Relaxed structures: Ni2B

In Ni2B, every B atom was replaced by C or In. Each began in the structure of Ni2B, and the atoms and the lattice relaxed within its symmetry.

Ni2B (I4/mcm), relaxed in AM05 (VASP):
{"group": "I4/mcm", "cell": {"a": 4.915, "c": 4.195}, "sites": [["B", "4a", 0, 0, 0.25], ["Ni", "8h", 0.1685, 0.3315, 0.5]]}

Ni2C (I4/mcm), unstable to distortion according to a learned potential, relaxed in PBEsol (our DFT code):
{"group": "I4/mcm", "cell": {"a": 4.719, "c": 4.552}, "sites": [["C", "4a", 0, 0, 0.25], ["Ni", "8h", 0.1865, 0.3135, 0.5]]}

Ni2C (I4/mcm), unstable to distortion according to a learned potential, relaxed in AM05 (VASP):
{"group": "I4/mcm", "cell": {"a": 4.721, "c": 4.513}, "sites": [["C", "4a", 0, 0, 0.25], ["Ni", "8h", 0.1849, 0.3151, 0.5]]}

Ni2C (I4/mcm), unstable to distortion according to a learned potential, relaxed in PBE (SIESTA):
{"group": "I4/mcm", "cell": {"a": 4.792, "c": 4.638}, "sites": [["C", "4a", 0, 0, 0.25], ["Ni", "8h", 0.1868, 0.3132, 0.5]]}

Ni2C (I4/mcm), held on the lattice of Ni2B, relaxed in PBEsol (our DFT code):
{"group": "I4/mcm", "cell": {"a": 4.919, "c": 4.209}, "sites": [["C", "4a", 0, 0, 0.25], ["Ni", "8h", 0.1756, 0.3244, 0.5]]}

Ni2C (I4/mcm), held on the lattice of Ni2B, relaxed in AM05 (VASP):
{"group": "I4/mcm", "cell": {"a": 4.915, "c": 4.195}, "sites": [["C", "4a", 0, 0, 0.25], ["Ni", "8h", 0.1753, 0.3247, 0.5]]}

Ni2C (I4/mcm), held on the lattice of Ni2B, relaxed in PBE (SIESTA):
{"group": "I4/mcm", "cell": {"a": 4.98, "c": 4.288}, "sites": [["C", "4a", 0, 0, 0.25], ["Ni", "8h", 0.1756, 0.3244, 0.5]]}
